Relaxed structures: Cu2ZnGeSe4

In Cu2ZnGeSe4, one Cu atom in 8 was replaced by Li or As. All runs used one cell of 32 atoms, in which the atoms and the lattice relaxed.

Cu2ZnGeSe4 (I-42m), relaxed in LC-ωPBE (our DFT code):
{"group": "I-42m", "cell": {"a": 5.493, "c": 11.151}, "sites": [["Cu", "4d", 0, 0.5, 0.25], ["Ge", "2b", 0, 0, 0.5], ["Se", "8i", 0.2423, 0.2423, 0.6255], ["Zn", "2a", 0, 0, 0]]}

Li substituting for Cu in Cu2ZnGeSe4 (I-42m), 1 in 8, relaxed in r2SCAN (our DFT code):
{"group": "I-4", "cell": {"a": 7.895, "c": 22.476}, "sites": [["Cu", "2a", 0, 0, 0], ["Cu", "2b", 0, 0, 0.5], ["Cu", "2c", 0, 0.5, 0.25], ["Cu", "4e", 0, 0, 0.2499], ["Cu", "4f", 0, 0.5, 0.5012], ["Ge", "8g", 0.2483, 0.2513, 0.3757], ["Li", "2d", 0, 0.5, 0.75], ["Se", "8g", 0.0045, 0.2501, 0.3107], ["Se", "8g", 0.0053, 0.7509, 0.5606], ["Se", "8g", 0.0054, 0.7485, 0.0596], ["Se", "8g", 0.0067, 0.245, 0.813], ["Zn", "8g", 0.2484, 0.2501, 0.1243]]}

Li substituting for Cu in Cu2ZnGeSe4 (I-42m), 1 in 8, relaxed in PBEsol (our DFT code):
{"group": "I-4", "cell": {"a": 7.869, "c": 22.246}, "sites": [["Cu", "2a", 0, 0, 0], ["Cu", "2b", 0, 0, 0.5], ["Cu", "2c", 0, 0.5, 0.25], ["Cu", "4e", 0, 0, 0.25], ["Cu", "4f", 0, 0.5, 0.5013], ["Ge", "8g", 0.248, 0.2514, 0.3757], ["Li", "2d", 0, 0.5, 0.75], ["Se", "8g", 0.0025, 0.2501, 0.3097], ["Se", "8g", 0.0035, 0.751, 0.5598], ["Se", "8g", 0.0038, 0.7484, 0.0586], ["Se", "8g", 0.0052, 0.2445, 0.8123], ["Zn", "8g", 0.2482, 0.25, 0.1243]]}

Li substituting for Cu in Cu2ZnGeSe4 (I-42m), 1 in 8, relaxed in SOGGA (VASP):
{"group": "I-4", "cell": {"a": 7.843, "c": 22.173}, "sites": [["Cu", "2a", 0, 0, 0], ["Cu", "2b", 0, 0, 0.5], ["Cu", "2c", 0, 0.5, 0.25], ["Cu", "4e", 0, 0, 0.2499], ["Cu", "4f", 0, 0.5, 0.5014], ["Ge", "8g", 0.2478, 0.2517, 0.3757], ["Li", "2d", 0, 0.5, 0.75], ["Se", "8g", 0.0026, 0.2501, 0.3097], ["Se", "8g", 0.0038, 0.7484, 0.0585], ["Se", "8g", 0.0039, 0.7511, 0.5598], ["Se", "8g", 0.0055, 0.2446, 0.8123], ["Zn", "8g", 0.2484, 0.25, 0.1243]]}

Li substituting for Cu in Cu2ZnGeSe4 (I-42m), 1 in 8, relaxed in r2SCAN+SOC (our DFT code):
{"group": "I-4", "cell": {"a": 7.895, "c": 22.478}, "sites": [["Cu", "2a", 0, 0, 0], ["Cu", "2b", 0, 0, 0.5], ["Cu", "2c", 0, 0.5, 0.25], ["Cu", "4e", 0, 0, 0.2499], ["Cu", "4f", 0, 0.5, 0.5012], ["Ge", "8g", 0.2483, 0.2514, 0.3757], ["Li", "2d", 0, 0.5, 0.75], ["Se", "8g", 0.0044, 0.2501, 0.3107], ["Se", "8g", 0.0053, 0.7509, 0.5606], ["Se", "8g", 0.0054, 0.7485, 0.0596], ["Se", "8g", 0.0067, 0.245, 0.813], ["Zn", "8g", 0.2484, 0.2501, 0.1243]]}

Li substituting for Cu in Cu2ZnGeSe4 (I-42m), 1 in 8, relaxed in HSE06 (our DFT code):
{"group": "I-4", "cell": {"a": 7.915, "c": 22.7}, "sites": [["Cu", "2a", 0, 0, 0], ["Cu", "2b", 0, 0, 0.5], ["Cu", "2c", 0, 0.5, 0.25], ["Cu", "4e", 0, 0, 0.2499], ["Cu", "4f", 0, 0.5, 0.501], ["Ge", "8g", 0.2487, 0.7487, 0.1244], ["Li", "2d", 0, 0.5, 0.75], ["Se", "8g", 0.0073, 0.2502, 0.3118], ["Se", "8g", 0.0076, 0.7487, 0.0608], ["Se", "8g", 0.0079, 0.7508, 0.5616], ["Se", "8g", 0.009, 0.2465, 0.8135], ["Zn", "8g", 0.2489, 0.25, 0.1245]]}

Li substituting for Cu in Cu2ZnGeSe4 (I-42m), 1 in 8, relaxed in LC-ωPBE (our DFT code):
{"group": "I-4", "cell": {"a": 7.766, "c": 22.44}, "sites": [["Cu", "2a", 0, 0, 0], ["Cu", "2b", 0, 0, 0.5], ["Cu", "2c", 0, 0.5, 0.25], ["Cu", "4e", 0, 0, 0.2502], ["Cu", "4f", 0, 0.5, 0.5012], ["Ge", "8g", 0.248, 0.7485, 0.1242], ["Li", "2d", 0, 0.5, 0.75], ["Se", "8g", 0.0069, 0.7485, 0.0614], ["Se", "8g", 0.0074, 0.2504, 0.3126], ["Se", "8g", 0.0083, 0.751, 0.5624], ["Se", "8g", 0.0092, 0.2466, 0.8141], ["Zn", "8g", 0.2493, 0.25, 0.1245]]}

As substituting for Cu in Cu2ZnGeSe4 (I-42m), 1 in 8, relaxed in r2SCAN (our DFT code):
{"group": "I-4", "cell": {"a": 7.985, "c": 22.774}, "sites": [["As", "2d", 0, 0.5, 0.75], ["Cu", "2a", 0, 0, 0], ["Cu", "2b", 0, 0, 0.5], ["Cu", "2c", 0, 0.5, 0.25], ["Cu", "4e", 0, 0, 0.2538], ["Cu", "4f", 0, 0.5, 0.5028], ["Ge", "8g", 0.2412, 0.2559, 0.3782], ["Se", "8g", 0.0008, 0.7471, 0.3105], ["Se", "8g", 0.0025, 0.7685, 0.8158], ["Se", "8g", 0.0032, 0.2529, 0.0572], ["Se", "8g", 0.0036, 0.752, 0.5598], ["Zn", "8g", 0.2385, 0.7512, 0.3786]]}

As substituting for Cu in Cu2ZnGeSe4 (I-42m), 1 in 8, relaxed in PBEsol (our DFT code):
{"group": "I-4", "cell": {"a": 7.965, "c": 22.461}, "sites": [["As", "2d", 0, 0.5, 0.75], ["Cu", "2a", 0, 0, 0], ["Cu", "2b", 0, 0, 0.5], ["Cu", "2c", 0, 0.5, 0.25], ["Cu", "4e", 0, 0, 0.2551], ["Cu", "4f", 0, 0.5, 0.5021], ["Ge", "8g", 0.2417, 0.2546, 0.3783], ["Se", "8g", 0.0008, 0.7515, 0.5587], ["Se", "8g", 0.0022, 0.7463, 0.3098], ["Se", "8g", 0.0039, 0.7712, 0.8148], ["Se", "8g", 0.004, 0.252, 0.0566], ["Zn", "8g", 0.2392, 0.7508, 0.3785]]}

As substituting for Cu in Cu2ZnGeSe4 (I-42m), 1 in 8, relaxed in SOGGA (VASP):
{"group": "I-4", "cell": {"a": 7.935, "c": 22.401}, "sites": [["As", "2d", 0, 0.5, 0.75], ["Cu", "2a", 0, 0, 0], ["Cu", "2b", 0, 0, 0.5], ["Cu", "2c", 0, 0.5, 0.25], ["Cu", "4e", 0, 0, 0.255], ["Cu", "4f", 0, 0.5, 0.5025], ["Ge", "8g", 0.2416, 0.2556, 0.3783], ["Se", "8g", 0.0017, 0.7462, 0.3098], ["Se", "8g", 0.0021, 0.7518, 0.5589], ["Se", "8g", 0.0036, 0.7712, 0.8151], ["Se", "8g", 0.0042, 0.2524, 0.0564], ["Zn", "8g", 0.239, 0.7513, 0.3785]]}

As substituting for Cu in Cu2ZnGeSe4 (I-42m), 1 in 8, relaxed in r2SCAN+SOC (our DFT code):
{"group": "I-4", "cell": {"a": 7.985, "c": 22.778}, "sites": [["As", "2d", 0, 0.5, 0.75], ["Cu", "2a", 0, 0, 0], ["Cu", "2b", 0, 0, 0.5], ["Cu", "2c", 0, 0.5, 0.25], ["Cu", "4e", 0, 0, 0.2538], ["Cu", "4f", 0, 0.5, 0.5027], ["Ge", "8g", 0.2412, 0.2558, 0.3782], ["Se", "8g", 0.0008, 0.7471, 0.3105], ["Se", "8g", 0.0024, 0.7687, 0.8159], ["Se", "8g", 0.0031, 0.2528, 0.0572], ["Se", "8g", 0.0035, 0.752, 0.5598], ["Zn", "8g", 0.2385, 0.7511, 0.3786]]}
